Relaxed structures: GaAlP2

One point defect at a time was put into GaAlP2: Al vacancy; P-on-Ga antisite; H interstitial. The perfect cell has 36 atoms. Its lattice was held, and the atoms relaxed.

A neutral H interstitial in GaAlP2 (P3m1), 36-atom cell, relaxed in PBEsol (VASP):
{"group": "R3m", "cell": {"a": 11.541, "c": 19.001}, "sites": [["Al", "9b", 0.1031, 0.5516, 0.9427], ["Al", "9b", 0.1082, 0.5541, 0.2825], ["Al", "9b", 0.1109, 0.2218, 0.9459], ["Ga", "3a", 0, 0, 0.113], ["Ga", "3a", 0, 0, 0.4722], ["Ga", "3a", 0, 0, 0.7796], ["Ga", "18c", 0, 0.3335, 0.1125], ["H", "3a", 0, 0, 0.3788], ["P", "3a", 0, 0, 0.2997], ["P", "3a", 0, 0, 0.6548], ["P", "3a", 0, 0, 0.9881], ["P", "9b", 0.1031, 0.5516, 0.1582], ["P", "9b", 0.1095, 0.5548, 0.819], ["P", "9b", 0.1106, 0.5553, 0.4877], ["P", "18c", 0.0014, 0.3341, 0.9886]]}
